Relaxed structures: Zr5ZnSb3

One point defect at a time was put into Zr5ZnSb3: Zr-on-Zn antisite; Zr vacancy (8-fold site); Zn-on-Zr antisite (8-fold site). The perfect cell has 36 atoms. Its lattice was held, and the atoms relaxed.

A neutral Zr-on-Zn antisite in Zr5ZnSb3 (P63/mcm), 36-atom cell, relaxed in r2SCAN (VASP):
{"group": "P-31m", "cell": {"a": 8.63, "c": 11.717}, "sites": [["Sb", "6k", 0, 0.374, 0.8767], ["Sb", "6k", 0, 0.3878, 0.377], ["Zn", "1b", 0, 0, 0.5], ["Zn", "2e", 0, 0, 0.2473], ["Zr", "1a", 0, 0, 0], ["Zr", "2c", "1/3", "2/3", 0], ["Zr", "2d", "1/3", "2/3", 0.5], ["Zr", "4h", "1/3", "2/3", 0.2492], ["Zr", "6k", 0, 0.2659, 0.6235], ["Zr", "6k", 0, 0.2843, 0.1309]]}

A neutral Zr-on-Zn antisite in Zr5ZnSb3 (P63/mcm), 36-atom cell, relaxed in PBEsol (VASP):
{"group": "P-31m", "cell": {"a": 8.547, "c": 11.604}, "sites": [["Sb", "6k", 0, 0.3753, 0.8764], ["Sb", "6k", 0, 0.3869, 0.3771], ["Zn", "1b", 0, 0, 0.5], ["Zn", "2e", 0, 0, 0.2474], ["Zr", "1a", 0, 0, 0], ["Zr", "2c", "1/3", "2/3", 0], ["Zr", "2d", "1/3", "2/3", 0.5], ["Zr", "4h", "1/3", "2/3", 0.2494], ["Zr", "6k", 0, 0.2674, 0.624], ["Zr", "6k", 0, 0.2836, 0.13]]}

A neutral Zr vacancy (8-fold site) in Zr5ZnSb3 (P63/mcm), 36-atom cell, relaxed in r2SCAN (VASP):
{"group": "P312", "cell": {"a": 8.63, "c": 11.717}, "sites": [["Sb", "6l", 0.0013, 0.3862, 0.3752], ["Sb", "6l", 0.0032, 0.3883, 0.8767], ["Zn", "1a", 0, 0, 0], ["Zn", "1b", 0, 0, 0.5], ["Zn", "2g", 0, 0, 0.2509], ["Zr", "1d", "1/3", "2/3", 0.5], ["Zr", "1e", "2/3", "1/3", 0], ["Zr", "1f", "2/3", "1/3", 0.5], ["Zr", "2h", "1/3", "2/3", 0.2443], ["Zr", "2i", "2/3", "1/3", 0.2503], ["Zr", "6l", 0.2674, 0.0025, 0.1274], ["Zr", "6l", 0.2687, 0.0012, 0.6253]]}

A neutral Zr vacancy (8-fold site) in Zr5ZnSb3 (P63/mcm), 36-atom cell, relaxed in PBEsol (VASP):
{"group": "P312", "cell": {"a": 8.547, "c": 11.604}, "sites": [["Sb", "6l", 0.0014, 0.3859, 0.3751], ["Sb", "6l", 0.0039, 0.3886, 0.8773], ["Zn", "1a", 0, 0, 0], ["Zn", "1b", 0, 0, 0.5], ["Zn", "2g", 0, 0, 0.2511], ["Zr", "1d", "1/3", "2/3", 0.5], ["Zr", "1e", "2/3", "1/3", 0], ["Zr", "1f", "2/3", "1/3", 0.5], ["Zr", "2h", "1/3", "2/3", 0.244], ["Zr", "2i", "2/3", "1/3", 0.2502], ["Zr", "6l", 0.2684, 0.0032, 0.1275], ["Zr", "6l", 0.27, 0.0012, 0.6255]]}

A neutral Zn-on-Zr antisite (8-fold site) in Zr5ZnSb3 (P63/mcm), 36-atom cell, relaxed in r2SCAN (VASP):
{"group": "P312", "cell": {"a": 8.63, "c": 11.717}, "sites": [["Sb", "6l", 0.0021, 0.3865, 0.3757], ["Sb", "6l", 0.3875, 0.005, 0.873], ["Zn", "1a", 0, 0, 0], ["Zn", "1b", 0, 0, 0.5], ["Zn", "1c", "1/3", "2/3", 0], ["Zn", "2g", 0, 0, 0.2492], ["Zr", "1d", "1/3", "2/3", 0.5], ["Zr", "1e", "2/3", "1/3", 0], ["Zr", "1f", "2/3", "1/3", 0.5], ["Zr", "2h", "1/3", "2/3", 0.2411], ["Zr", "2i", "2/3", "1/3", 0.2527], ["Zr", "6l", 0.0027, 0.2687, 0.1258], ["Zr", "6l", 0.2688, 0.0017, 0.6256]]}

A neutral Zn-on-Zr antisite (8-fold site) in Zr5ZnSb3 (P63/mcm), 36-atom cell, relaxed in PBEsol (VASP):
{"group": "P312", "cell": {"a": 8.547, "c": 11.604}, "sites": [["Sb", "6l", 0.0021, 0.3862, 0.3756], ["Sb", "6l", 0.3871, 0.0046, 0.8731], ["Zn", "1a", 0, 0, 0], ["Zn", "1b", 0, 0, 0.5], ["Zn", "1c", "1/3", "2/3", 0], ["Zn", "2g", 0, 0, 0.2492], ["Zr", "1d", "1/3", "2/3", 0.5], ["Zr", "1e", "2/3", "1/3", 0], ["Zr", "1f", "2/3", "1/3", 0.5], ["Zr", "2h", "1/3", "2/3", 0.2416], ["Zr", "2i", "2/3", "1/3", 0.2526], ["Zr", "6l", 0.0022, 0.2694, 0.1254], ["Zr", "6l", 0.2698, 0.0017, 0.6256]]}
